Relaxed structures: Hf2VCN2

Films of Hf2VCN2 with (11-20) faces were cut to different thicknesses. Each has the bulk's composition, and bare surfaces. The in-plane lattice was held at the bulk's, and all atoms relaxed.

The (11-20) surface of Hf2VCN2 (P3m1), 4.7 Å film, relaxed in r2SCAN:
18
Lattice="7.5289 0 0 0 5.4919 0 0 0 16.1423" pbc="T T F"
N 1.324 0.825 6.533
Hf 7.494 2.786 6.517
Hf 2.585 4.511 6.517
N 3.86 2.615 6.562
C 6.113 4.576 6.554
V 4.909 1.061 6.916
Hf 7.509 0.053 8.071
Hf 2.511 1.778 8.071
C 6.294 1.994 8.071
N 1.3 3.656 8.071
V 5.165 3.839 8.071
N 3.707 5.358 8.071
V 4.909 1.061 9.227
N 1.324 0.825 9.609
N 3.86 2.615 9.58
Hf 7.494 2.786 9.626
Hf 2.585 4.511 9.625
C 6.113 4.576 9.588

The (11-20) surface of Hf2VCN2 (P3m1), 4.7 Å film, relaxed in PBEsol:
18
Lattice="7.4902 0 0 0 5.4425 0 0 0 16.1423" pbc="T T F"
N 1.294 0.857 6.526
Hf 7.461 2.73 6.54
Hf 2.601 4.469 6.539
C 6.047 4.586 6.538
N 3.852 2.604 6.554
V 4.903 0.996 6.874
Hf 7.475 0.038 8.071
Hf 2.51 1.772 8.071
C 6.218 1.939 8.071
N 1.284 3.625 8.071
V 5.114 3.772 8.071
N 3.732 5.353 8.071
V 4.903 0.996 9.269
N 1.294 0.857 9.616
N 3.852 2.604 9.588
Hf 7.461 2.73 9.602
Hf 2.601 4.469 9.603
C 6.047 4.586 9.604

The (11-20) surface of Hf2VCN2 (P3m1), 6.3 Å film, relaxed in r2SCAN:
24
Lattice="7.5289 0 0 0 5.4919 0 0 0 17.7135" pbc="T T F"
Hf 7.508 2.746 6.545
Hf 2.646 4.574 6.491
C 6.069 4.653 6.547
N 1.296 0.935 6.558
N 3.801 2.763 6.615
V 4.995 0.817 6.921
V 5.071 3.627 7.95
N 1.278 3.66 7.949
Hf 7.481 0.026 7.994
Hf 2.576 1.83 8.006
C 6.223 1.881 8.02
N 3.759 5.44 8.08
N 3.759 2.694 9.634
Hf 7.481 2.772 9.72
Hf 2.576 4.576 9.707
C 6.223 4.627 9.694
N 1.278 0.914 9.764
V 5.071 0.881 9.764
V 4.995 3.563 10.793
N 3.801 0.017 11.099
Hf 7.508 0 11.168
Hf 2.646 1.828 11.222
C 6.069 1.907 11.166
N 1.296 3.681 11.155

The (11-20) surface of Hf2VCN2 (P3m1), 6.3 Å film, relaxed in PBEsol:
24
Lattice="7.4902 0 0 0 5.4425 0 0 0 17.7135" pbc="T T F"
N 1.291 0.916 6.537
Hf 2.653 4.512 6.538
N 3.825 2.685 6.612
Hf 7.449 2.706 6.561
C 6.01 4.627 6.557
V 4.952 0.876 6.928
N 1.269 3.623 7.946
Hf 7.45 0.016 7.999
Hf 2.543 1.803 8.026
V 5.04 3.629 8.017
C 6.184 1.867 8.052
N 3.766 5.396 8.083
N 3.766 2.674 9.631
V 5.04 0.907 9.697
Hf 7.45 2.738 9.715
Hf 2.543 4.524 9.688
C 6.184 4.588 9.661
N 1.269 0.902 9.767
V 4.952 3.597 10.785
N 3.825 5.406 11.101
Hf 2.653 1.79 11.176
C 6.01 1.906 11.157
N 1.291 3.638 11.176
Hf 7.449 5.427 11.153

The (11-20) surface of Hf2VCN2 (P3m1), 7.9 Å film, relaxed in r2SCAN:
30
Lattice="7.5289 0 0 0 5.4919 0 0 0 19.2847" pbc="T T F"
Hf 0.018 2.737 6.5
Hf 2.634 4.511 6.491
C 6.153 4.562 6.536
N 1.281 0.93 6.564
N 3.836 2.721 6.58
V 4.921 1.037 6.895
V 5.102 3.78 7.848
Hf 7.488 0.042 7.975
Hf 2.588 1.79 8.017
C 6.181 1.887 8.032
N 1.291 3.662 7.99
N 3.8 5.43 8.066
V 5.027 0.72 9.642
N 1.255 0.862 9.642
N 3.669 2.713 9.642
Hf 7.403 2.788 9.642
Hf 2.596 4.514 9.642
C 6.159 4.604 9.642
N 3.8 5.43 11.219
Hf 7.488 0.042 11.309
Hf 2.588 1.79 11.267
C 6.181 1.887 11.253
N 1.291 3.662 11.295
V 5.102 3.78 11.437
V 4.921 1.037 12.389
N 1.281 0.93 12.721
N 3.836 2.721 12.705
C 6.153 4.562 12.748
Hf 0.018 2.737 12.785
Hf 2.634 4.511 12.794

The (11-20) surface of Hf2VCN2 (P3m1), 7.9 Å film, relaxed in PBEsol:
30
Lattice="7.4902 0 0 0 5.4425 0 0 0 19.2847" pbc="T T F"
Hf 7.479 2.712 6.535
Hf 2.618 4.482 6.529
C 6.101 4.56 6.547
N 1.279 0.92 6.557
N 3.832 2.684 6.586
V 4.913 0.99 6.912
V 5.058 3.732 7.886
Hf 7.454 0.035 7.994
Hf 2.566 1.778 8.026
N 1.282 3.626 7.998
C 6.139 1.867 8.059
N 3.797 5.392 8.078
V 4.996 0.736 9.642
N 1.248 0.864 9.642
N 3.707 2.687 9.642
Hf 7.387 2.758 9.642
Hf 2.581 4.478 9.642
C 6.12 4.557 9.642
C 6.139 1.867 11.226
N 3.797 5.392 11.207
Hf 7.454 0.035 11.291
Hf 2.566 1.778 11.258
N 1.282 3.626 11.287
V 5.058 3.732 11.399
V 4.913 0.99 12.373
N 1.279 0.92 12.728
N 3.832 2.684 12.698
Hf 7.479 2.712 12.749
C 6.101 4.56 12.738
Hf 2.618 4.482 12.756

The (11-20) surface of Hf2VCN2 (P3m1), 9.4 Å film, relaxed in r2SCAN:
36
Lattice="7.5289 0 0 0 5.4919 0 0 0 20.8558" pbc="T T F"
N 1.31 0.918 6.547
Hf 0.018 2.72 6.493
Hf 2.618 4.549 6.486
C 6.149 4.578 6.512
N 3.848 2.712 6.592
V 4.925 1.03 6.876
V 5.127 3.786 7.833
Hf 7.486 0.033 7.967
Hf 2.58 1.807 8.012
C 6.197 1.894 8.021
N 1.292 3.657 7.992
N 3.783 5.438 8.046
V 5.044 0.833 9.547
Hf 7.389 2.774 9.635
Hf 2.614 4.52 9.624
C 6.127 4.587 9.615
N 1.279 0.883 9.656
N 3.741 2.708 9.694
Hf 7.389 0.028 11.22
Hf 2.614 1.774 11.232
C 6.127 1.841 11.241
N 1.279 3.629 11.2
N 3.741 5.454 11.162
V 5.044 3.579 11.308
N 3.783 2.692 12.81
Hf 2.58 4.553 12.844
C 6.197 4.64 12.835
N 1.292 0.911 12.864
Hf 7.486 2.779 12.889
V 5.127 1.04 13.023
V 4.925 3.776 13.98
C 6.149 1.832 14.344
N 1.31 3.664 14.308
N 3.848 5.458 14.264
Hf 2.618 1.803 14.37
Hf 0.018 5.466 14.363

The (11-20) surface of Hf2VCN2 (P3m1), 9.4 Å film, relaxed in PBEsol:
36
Lattice="7.4902 0 0 0 5.4425 0 0 0 20.8558" pbc="T T F"
N 1.298 0.909 6.545
Hf 7.478 2.695 6.543
Hf 2.615 4.517 6.533
C 6.076 4.578 6.536
N 3.836 2.669 6.597
V 4.915 0.972 6.895
V 5.079 3.716 7.9
Hf 7.449 0.025 7.997
Hf 2.555 1.797 8.029
N 1.279 3.625 7.999
C 6.154 1.866 8.054
N 3.786 5.407 8.07
V 5.011 0.855 9.586
Hf 7.373 2.745 9.643
Hf 2.602 4.489 9.627
C 6.091 4.544 9.628
N 1.276 0.883 9.662
N 3.776 2.691 9.681
Hf 7.373 0.023 11.213
Hf 2.602 1.768 11.228
C 6.091 1.823 11.228
N 1.276 3.604 11.194
N 3.776 5.412 11.175
V 5.011 3.577 11.27
N 3.786 2.686 12.786
Hf 2.555 4.518 12.827
C 6.154 4.587 12.802
N 1.279 0.904 12.856
Hf 7.449 2.746 12.859
V 5.079 0.995 12.956
V 4.915 3.693 13.961
Hf 2.615 1.796 14.323
C 6.076 1.857 14.319
N 1.298 3.631 14.311
N 3.836 5.39 14.259
Hf 7.478 5.416 14.313
